Relaxed structures: NaSnP

In NaSnP, every Sn atom was replaced by Cd or Hg. Each began in the structure of NaSnP, and the atoms and the lattice relaxed within its symmetry.

NaSnP (P63mc), relaxed in r2SCAN+D3(BJ) (GPAW):
{"group": "P6_3mc", "cell": {"a": 3.877, "c": 11.474}, "sites": [["Na", "2b", "1/3", "2/3", 0.2787], ["P", "2b", "1/3", "2/3", 0.6132], ["Sn", "2a", 0, 0, 0.4989]]}

NaSnP (P63mc), relaxed in PBE (SIESTA):
{"group": "P6_3mc", "cell": {"a": 3.95, "c": 11.707}, "sites": [["Na", "2b", "1/3", "2/3", 0.2769], ["P", "2b", "1/3", "2/3", 0.6144], ["Sn", "2a", 0, 0, 0.4995]]}

NaCdP (P63mc), relaxed in PBE (SIESTA):
{"group": "P6_3mc", "cell": {"a": 4.376, "c": 9.276}, "sites": [["Cd", "2a", 0, 0, 0.0444], ["Na", "2b", "1/3", "2/3", 0.2678], ["P", "2b", "1/3", "2/3", 0.5786]]}

NaHgP (P63mc), relaxed in r2SCAN+D3(BJ) (GPAW):
{"group": "P6_3mc", "cell": {"a": 4.351, "c": 9.079}, "sites": [["Hg", "2a", 0, 0, 0.0464], ["Na", "2b", "1/3", "2/3", 0.266], ["P", "2b", "1/3", "2/3", 0.5784]]}

NaHgP (P63mc), relaxed in PBE (SIESTA):
{"group": "P6_3mc", "cell": {"a": 4.373, "c": 9.262}, "sites": [["Hg", "2a", 0, 0, 0.0497], ["Na", "2b", "1/3", "2/3", 0.2667], ["P", "2b", "1/3", "2/3", 0.5745]]}

NaHgP (P63mc), held on the lattice of NaSnP, relaxed in PBEsol (VASP):
{"group": "P6_3mc", "cell": {"a": 3.867, "c": 11.625}, "sites": [["Hg", "2a", 0, 0, 0.0145], ["Na", "2b", "1/3", "2/3", 0.2773], ["P", "2b", "1/3", "2/3", 0.599]]}

NaHgP (P63mc), held on the lattice of NaSnP, relaxed in PBE (SIESTA):
{"group": "P6_3mc", "cell": {"a": 3.953, "c": 11.698}, "sites": [["Hg", "2a", 0, 0, 0.0197], ["Na", "2b", "1/3", "2/3", 0.2756], ["P", "2b", "1/3", "2/3", 0.5955]]}
